Monoclinic Ta2WPtSi2Ge2 from first principles

Ta2WPtSi2Ge2 was modelled from Ti2WPtSi4 (Pm; itself made from TiSi by substitution) by replacing Ti by Ta, then replacing 50% of the Si by Ge in an ordered pattern.

How was it computed?
Structure relaxed by PBE in the program GPAW. Also run on that structure: r2SCAN (VASP). Relaxed separately: the machine-learned potential PET-OMat-S.

Computing times, on virtual CPUs of a shared server
Method | k-points | One run
PBE (GPAW) | 8×9×6 | 2.5 min on 4 CPUs
r2SCAN (VASP) | 8×9×6 | not given
PET-OMat-S | n/a | under 1 s on 1 CPU
One run is the wall time to compute the 8-atom cell from scratch, at fixed geometry with those k-points, plus any analysis of its bands, orbitals and charges, which differs between methods.

The density of states is a broadened average over interpolated bands, and can be 20% or more from the value at the Fermi level itself.

Where are the atoms?
The crystal is monoclinic (Pm). Its primitive cell in JSON:
{"lattice_angstrom": [[0.0, 4.8113, -0.0378], [4.3302, 0.0, 0.0], [0.0, -0.9543, -6.0933]], "species": ["Si", "Si", "Ge", "Ge", "Ta", "Ta", "W", "Pt"], "fractional": [[0.7694, 0.5, 0.5064], [0.3316, 0.0, 0.9649], [0.2431, 0.0, 0.4753], [0.6847, 0.5, 0.0363], [0.8152, 0.0, 0.7837], [0.2049, 0.5, 0.2071], [0.6981, 0.0, 0.3021], [0.253, 0.5, 0.7242]]}

What is known of its stability?
At 0 K, PET-OMat-S finds it unstable, with imaginary vibration in a supercell of 64 atoms (down to 33i cm⁻¹).

What does the calculation predict?
Method | Formation energy (eV/atom) | Volume per atom (Å³) | Bulk modulus (GPa) | Density of states within 0.4 eV of E_F (states/eV per atom)
PBE | −0.056 | 15.89 | n/a | 0.61
PET-OMat-S | −0.068 | 15.81 | 156 | n/a
r2SCAN | n/a | n/a | n/a | 0.56

It has no band gap in PBE.